Relaxed structures: Ga2Al3P5

The amount of Zn in Ga2Al3P5 was varied, by putting it in place of one Al atom (site 1 of 3) in cells of 30 and 20 atoms. In each cell the atoms and the lattice relaxed.

Zn substituting for Al (site 1 of 3) in Ga2Al3P5 (Cm), 11.1% Zn, relaxed in r2SCAN (VASP) (doubtful: the k-mesh, or the interpolation on it, may be too coarse):
30
Lattice="6.4056 -5.7809 0.0127 -6.4056 -5.7809 -0.0127 4.6423 0 -8.2304" pbc="T T T"
Ga 4.639 -7.687 -8.225
Ga 11.045 -5.781 -8.216
Ga 4.639 -3.875 -8.225
P 6.973 -7.704 -7.823
P 0.56 -5.781 -7.828
P 6.973 -3.858 -7.823
Al 1.132 -7.71 -6.58
Al 7.555 -5.781 -6.579
Al 1.132 -3.851 -6.58
P 3.467 -7.702 -6.169
P 3.467 -3.86 -6.169
P 3.481 0 -6.17
Ga 4.09 -9.629 -4.938
Ga 4.065 -5.781 -4.92
Ga 4.09 -1.933 -4.938
P -0.014 -7.702 -4.528
P 6.399 -5.781 -4.517
P -0.014 -3.86 -4.528
Al 0.575 -9.619 -3.303
Zn 0.586 -5.781 -3.287
Al 0.575 -1.943 -3.303
P 2.908 -9.633 -2.883
P 2.904 -5.781 -2.877
P 2.908 -1.929 -2.883
Al 3.499 -7.695 -1.658
Al -2.902 -5.781 -1.656
Al 3.499 -3.867 -1.658
P -0.579 -9.625 -1.231
P -0.588 -5.781 -1.235
P -0.579 -1.937 -1.231

Zn substituting for Al (site 1 of 3) in Ga2Al3P5 (Cm), 11.1% Zn, relaxed in PBEsol (VASP) (doubtful: the k-mesh, or the interpolation on it, may be too coarse):
30
Lattice="6.3954 -5.7731 0.0133 -6.3954 -5.7731 -0.0133 4.6341 0 -8.2177" pbc="T T T"
Ga 4.629 -7.675 -8.211
Ga 4.629 -3.871 -8.211
Ga 4.631 0 -8.214
P 6.957 -7.695 -7.813
P 0.556 -5.773 -7.818
P 6.957 -3.851 -7.813
Al 1.129 -7.701 -6.567
Al 7.543 -5.773 -6.569
Al 1.129 -3.845 -6.567
P 3.465 -7.692 -6.158
P -2.916 -5.773 -6.172
P 3.465 -3.855 -6.158
Ga 4.084 -9.615 -4.934
Ga 4.057 -5.773 -4.913
Ga 4.084 -1.931 -4.934
P -0.016 -7.68 -4.513
P 6.383 -5.773 -4.508
P -0.016 -3.866 -4.513
Al 0.572 -9.605 -3.297
Zn 0.581 -5.773 -3.283
Al 0.572 -1.941 -3.297
P 2.906 -9.62 -2.884
P 2.888 -5.773 -2.882
P 2.906 -1.926 -2.884
Al 3.494 -7.683 -1.658
Al -2.893 -5.773 -1.654
Al 3.494 -3.863 -1.658
P -0.576 -9.612 -1.221
P -0.577 -5.773 -1.238
P -0.576 -1.934 -1.221

Zn substituting for Al (site 1 of 3) in Ga2Al3P5 (Cm), 16.7% Zn, relaxed in r2SCAN (VASP) (doubtful: the k-mesh, or the interpolation on it, may be too coarse):
20
Lattice="6.388 -1.9091 0.0166 0.0176 7.6948 -0.013 1.756 -1.9336 8.2688" pbc="T T T"
Ga 6.379 -1.894 0.031
Ga 6.389 1.926 0.011
P 2.325 0.003 0.413
P 2.333 3.855 0.392
Al 2.89 1.936 1.656
Al 2.905 5.774 1.658
P 5.225 1.926 2.071
P 5.241 5.775 2.079
Ga 5.831 0.01 3.333
Ga 5.846 3.846 3.31
P 1.761 1.914 3.716
P 1.761 5.774 3.712
Al 2.339 3.846 4.946
Zn 2.341 0.003 4.975
P 4.668 0 5.378
P 4.672 3.85 5.367
Al 5.253 -1.911 6.614
Al 5.254 1.917 6.597
P 7.574 -1.926 7.044
P 7.579 1.933 7.041

Zn substituting for Al (site 1 of 3) in Ga2Al3P5 (Cm), 16.7% Zn, relaxed in PBEsol (VASP) (doubtful: the k-mesh, or the interpolation on it, may be too coarse):
20
Lattice="6.3766 -1.9074 0.0169 0.0157 7.6818 -0.0146 1.7533 -1.9324 8.2559" pbc="T T T"
Ga 6.365 -1.891 0.031
Ga 6.374 1.92 0.013
P 2.317 0.002 0.409
P 2.323 3.847 0.39
Al 2.884 1.932 1.656
Al 2.899 5.764 1.657
P 5.219 1.922 2.07
P 5.234 5.765 2.074
Ga 5.821 0.01 3.325
Ga 5.836 3.84 3.303
P 1.754 1.897 3.717
P 1.756 5.773 3.713
Al 2.331 3.837 4.935
Zn 2.336 -0.001 4.969
P 4.65 -0.004 5.359
P 4.664 3.842 5.352
Al 5.247 -1.908 6.602
Al 5.244 1.909 6.583
P 7.569 -1.926 7.03
P 7.567 1.925 7.035
